Hg6S3Se2Te (P31m)

Hg6S3Se2Te was built from Cd6S3Se2Te (P31m; itself made from Cd2SSe by substitution) by replacing Cd by Hg.

How was it computed?
Structure relaxed by r2SCAN in our DFT code. Relaxed separately: PBEsol (our DFT code).

Computing times, on virtual CPUs of a shared AMD EPYC server
Method | k-points | One run
r2SCAN (our DFT code) | 4×4×4 | 1.7 min on 1 CPU
PBEsol (our DFT code) | 4×4×4 | 55 s on 1 CPU
mBJ (VASP) | 4×4×4 | not given
M06-2X (VASP) | 2×2×2 | not given
One run is the wall time to compute the 12-atom cell from scratch, at fixed geometry with those k-points, plus any analysis of its bands, orbitals and charges, which differs between methods.

The formation energy's elemental references include the S8 molecule. For the thermal conductivity, force constants were fitted to randomly displaced supercells, with k-meshes of their own, for the phonons' Boltzmann equation with three-phonon, four-phonon and isotope scattering. The crystal is perfect, ordered and at its 0 K volume, and conduction and scattering by electrons are left out. With PBEsol, half of about 90 measured crystals came within a fifth and nine in ten within a factor of 1.7, not counting the softest and most anharmonic, for which no value is given. Heat that tunnels between modes is added, by Wigner's formula. Where a gap was too narrow for Born charges, long-range dipole forces are left out, which in tests changed a value by up to about 10%. Where vibrations are sensitive to thermal motion, as here, PBEsol has typically come out a sixth too low. A random alloy can conduct several times less than an ordered one, and tens of times less if its masses differ widely.

Where are the atoms?
The crystal is trigonal (P31m). Its primitive cell in fractional coordinates:
a, b, c = 7.486, 7.486, 7.097 Å; α, β, γ = 90°, 90°, 120°
S 0.6624 0 0.1222
S 0.3376 0.3376 0.1222
S 0 0.6624 0.1222
Se 0.6667 0.3333 0.6287
Se 0.3333 0.6667 0.6287
Hg 0.6524 0 0.4833
Hg 0.6667 0.3333 0.0083
Hg 0.3476 0.3476 0.4833
Hg 0.3333 0.6667 0.0083
Hg 0 0.6524 0.4833
Hg 0 0 0.0255
Te 0 0 0.628

What does the calculation predict?
Property | Method and value
Formation energy (eV/atom) | r2SCAN gives −0.210, PBEsol gives −0.172
Volume per atom (Å³) | r2SCAN gives 28.70, PBEsol gives 27.94
Mean lattice thermal conductivity at 300 K (W/(m K)) | PBEsol gives 0.54

It has no band gap in r2SCAN. M06-2X typically makes a semiconductor's gap 2.3 eV too wide. The hybrid M06-2X in the program VASP disagrees on the band gap, giving 2.35 eV.

What is known of its stability?
At 0 K, r2SCAN finds no imaginary vibration at the zone centre.